Relaxed structures: Cs2KIrH6

One point defect at a time was put into Cs2KIrH6: Cs vacancy; K-on-Cs antisite. The perfect cell has 40 atoms. Its lattice was held, and the atoms relaxed.

Cs2KIrH6 (Fm-3m), relaxed in PBEsol (VASP):
{"group": "Fm-3m", "cell": {"a": 8.744}, "sites": [["Cs", "8c", 0.25, 0.25, 0.25], ["H", "24e", 0, 0, 0.3069], ["Ir", "4b", 0, 0, 0.5], ["K", "4a", 0, 0, 0]]}

Cs2KIrH6 (Fm-3m), relaxed in vdW-DF2 (SIESTA):
{"group": "Fm-3m", "cell": {"a": 9.008}, "sites": [["Cs", "8c", 0.25, 0.25, 0.25], ["H", "24e", 0, 0, 0.3073], ["Ir", "4b", 0, 0, 0.5], ["K", "4a", 0, 0, 0]]}

A neutral Cs vacancy in Cs2KIrH6 (Fm-3m), 40-atom cell, spin-polarized, relaxed in r2SCAN (VASP):
{"group": "P-43m", "cell": {"a": 8.847}, "sites": [["Cs", "1a", 0, 0, 0], ["Cs", "3c", 0, 0.5, 0.5], ["Cs", "3d", 0, 0, 0.5], ["H", "12i", 0.0548, 0.2502, 0.2502], ["H", "12i", 0.2458, 0.2458, 0.4358], ["Ir", "4e", 0.2464, 0.2464, 0.2464], ["K", "4e", 0.2747, 0.2747, 0.7253]]}

A neutral Cs vacancy in Cs2KIrH6 (Fm-3m), 40-atom cell, spin-polarized, relaxed in PBEsol (VASP):
{"group": "P-43m", "cell": {"a": 8.744}, "sites": [["Cs", "1a", 0, 0, 0], ["Cs", "3c", 0, 0.5, 0.5], ["Cs", "3d", 0, 0, 0.5], ["H", "12i", 0.0513, 0.2511, 0.2511], ["H", "12i", 0.247, 0.247, 0.4364], ["Ir", "4e", 0.2449, 0.2449, 0.2449], ["K", "4e", 0.274, 0.274, 0.726]]}

A neutral Cs vacancy in Cs2KIrH6 (Fm-3m), 40-atom cell, spin-polarized, relaxed in vdW-DF2 (SIESTA):
{"group": "P-43m", "cell": {"a": 9.008}, "sites": [["Cs", "1a", 0, 0, 0], ["Cs", "3c", 0, 0.5, 0.5], ["Cs", "3d", 0, 0, 0.5], ["H", "12i", 0.0541, 0.2502, 0.2502], ["H", "12i", 0.2466, 0.2466, 0.4377], ["Ir", "4e", 0.2471, 0.2471, 0.2471], ["K", "4e", 0.276, 0.276, 0.724]]}

A neutral K-on-Cs antisite in Cs2KIrH6 (Fm-3m), 40-atom cell, relaxed in r2SCAN (VASP):
{"group": "P-43m", "cell": {"a": 8.847}, "sites": [["Cs", "1a", 0, 0, 0], ["Cs", "3c", 0, 0.5, 0.5], ["Cs", "3d", 0, 0, 0.5], ["H", "12i", 0.0631, 0.2536, 0.2536], ["H", "12i", 0.2555, 0.2555, 0.4454], ["Ir", "4e", 0.2545, 0.2545, 0.2545], ["K", "1b", 0.5, 0.5, 0.5], ["K", "4e", 0.2519, 0.2519, 0.7481]]}

A neutral K-on-Cs antisite in Cs2KIrH6 (Fm-3m), 40-atom cell, relaxed in PBEsol (VASP):
{"group": "P-43m", "cell": {"a": 8.744}, "sites": [["Cs", "1a", 0, 0, 0], ["Cs", "3c", 0, 0.5, 0.5], ["Cs", "3d", 0, 0, 0.5], ["H", "12i", 0.0607, 0.2532, 0.2532], ["H", "12i", 0.2549, 0.2549, 0.4469], ["Ir", "4e", 0.2541, 0.2541, 0.2541], ["K", "1b", 0.5, 0.5, 0.5], ["K", "4e", 0.2516, 0.2516, 0.7484]]}

A neutral K-on-Cs antisite in Cs2KIrH6 (Fm-3m), 40-atom cell, relaxed in vdW-DF2 (SIESTA):
{"group": "P-43m", "cell": {"a": 9.008}, "sites": [["Cs", "1a", 0, 0, 0], ["Cs", "3c", 0, 0.5, 0.5], ["Cs", "3d", 0, 0, 0.5], ["H", "12i", 0.0615, 0.2535, 0.2535], ["H", "12i", 0.2555, 0.2555, 0.4469], ["Ir", "4e", 0.2546, 0.2546, 0.2546], ["K", "1b", 0.5, 0.5, 0.5], ["K", "4e", 0.2525, 0.2525, 0.7475]]}
